Relaxed structures: HfTiO4

In HfTiO4, every Ti atom was replaced by V, Ge, Zr or Sn. Each began in the structure of HfTiO4, and the atoms and the lattice relaxed within its symmetry.

HfTiO4 (P-4m2), unstable to distortion according to a learned potential, relaxed in PBEsol (GPAW):
{"group": "P-4m2", "cell": {"a": 3.477, "c": 5.118}, "sites": [["Hf", "1a", 0, 0, 0], ["O", "2g", 0, 0.5, 0.1986], ["O", "2g", 0, 0.5, 0.6771], ["Ti", "1c", 0.5, 0.5, 0.5]]}

HfVO4 (P-4m2), spin-polarized, unstable to distortion according to a learned potential, relaxed in PBEsol (GPAW) (doubtful):
{"group": "P-4m2", "cell": {"a": 3.456, "c": 5.04}, "sites": [["Hf", "1a", 0, 0, 0], ["O", "2g", 0, 0.5, 0.2083], ["O", "2g", 0, 0.5, 0.6826], ["V", "1c", 0.5, 0.5, 0.5]]}

HfGeO4 (P-4m2), unstable to distortion according to a learned potential, relaxed in PBEsol (GPAW):
{"group": "P-4m2", "cell": {"a": 3.431, "c": 5.322}, "sites": [["Ge", "1c", 0.5, 0.5, 0.5], ["Hf", "1a", 0, 0, 0], ["O", "2g", 0, 0.5, 0.1865], ["O", "2g", 0, 0.5, 0.6636]]}

HfZrO4 (P-4m2), held on the lattice of HfTiO4, relaxed in PBEsol (GPAW):
{"group": "P-4m2", "cell": {"a": 3.477, "c": 5.118}, "sites": [["Hf", "1a", 0, 0, 0], ["O", "2g", 0, 0.5, 0.2129], ["O", "2g", 0, 0.5, 0.7133], ["Zr", "1c", 0.5, 0.5, 0.5]]}
